Computed properties of Nb3MoWAl (Cm)

Nb3MoWAl was built from Mo5Al (C2/m) by replacing 20% of the Mo by W in an ordered pattern, then replacing 75% of the Mo by Nb in an ordered pattern.

The geometry is from r2SCAN (our DFT code, 500 eV cutoff) under symmetry constraints. Values from the hybrid HSE06 (our DFT code), PBEsol (our DFT code) and the machine-learned potential PET-OMat-S follow a separate relaxation.

Computing times, on virtual CPUs of a shared AMD EPYC server
Method | k-points | One run
r2SCAN (our DFT code) | 13×13×7 | 3.4 min on 1 CPU
r2SCAN (VASP) | 13×13×7 | not given
PBEsol (our DFT code) | 13×13×7 | 1.8 min on 1 CPU
r2SCAN-L (VASP) | 13×13×7 | not given
HSE06 (our DFT code) | 11×11×6 | 3.5 min on 8 CPUs
HSE12s (our DFT code) | 11×11×6 | 2.6 min on 8 CPUs
PET-OMat-S | n/a | under 1 s on 1 CPU
One run is the wall time to compute the 6-atom cell from scratch, at fixed geometry with those k-points, plus any analysis of its bands, orbitals and charges, which differs between methods.

HSE06 tends to make a metal's bands too wide and its moments too large, so a GGA is often nearer to measurement. The density of states is a broadened average over interpolated bands, and can be 20% or more from the value at the Fermi level itself.

The crystal is monoclinic (Cm). Its primitive cell in extended XYZ format, in Å:
6
Lattice="-1.6321 -4.9656 0.0013 1.6321 -4.9656 0.0013 0 2.0339 6.2613" pbc="T T T"
Al 0 0.918 3.044
W 0 0.02 0.086
Nb 0 -1.895 4.196
Nb 0 -2.988 1.062
Nb 0 -4.787 5.206
Mo 0 -6.045 2.063

Property | r2SCAN | HSE06 | PBEsol | PET-OMat-S
Formation energy (eV/atom) | −0.066 | −0.076 | −0.044 | −0.044
Volume per atom (Å³) | 16.92 | 16.77 | 16.54 | 17.14
Bulk modulus (GPa) | n/a | n/a | n/a | 182
Density of states within 0.4 eV of E_F (states/eV per atom) | 0.79 | 0.62 | 0.86 | n/a

It has no band gap in r2SCAN. It has none in HSE06 or HSE12s either.

At 0 K, PET-OMat-S finds no imaginary vibration in a supercell of 48 atoms.